Relaxed structures: BaAl4

Films of BaAl4 with (100) faces were cut to different thicknesses. Each has the bulk's composition, and bare surfaces. The in-plane lattice was held at the bulk's, and all atoms relaxed.

The (100) surface of BaAl4 (I4/mmm), 4.6 Å film, relaxed in PBE (GPAW):
10
Lattice="11.3253 0 0 0 4.5802 0 0 0 15.2905" pbc="T T F"
Ba 5.663 2.29 6.214
Al 1.319 2.29 6.507
Al 10.006 2.29 6.507
Al 2.833 0 6.606
Al 8.492 0 6.606
Al 2.83 2.29 8.684
Al 8.496 2.29 8.684
Al 4.343 0 8.784
Al 6.982 0 8.784
Ba 0 0 9.076

The (100) surface of BaAl4 (I4/mmm), 9.2 Å film, relaxed in PBE (GPAW):
20
Lattice="11.3253 0 0 0 4.5802 0 0 0 19.8715" pbc="T T F"
Al 1.362 2.29 6.413
Ba 5.663 2.29 6.369
Al 9.963 2.29 6.413
Al 2.746 0 6.587
Al 8.579 0 6.587
Ba 0 0 8.82
Al 4.315 0 8.755
Al 7.01 0 8.755
Al 2.782 2.29 8.764
Al 8.543 2.29 8.764
Al 2.88 0 11.107
Al 8.445 0 11.107
Al 1.348 2.29 11.116
Ba 5.663 2.29 11.052
Al 9.978 2.29 11.116
Al 2.916 2.29 13.284
Al 8.409 2.29 13.284
Ba 0 0 13.503
Al 4.3 0 13.459
Al 7.025 0 13.459
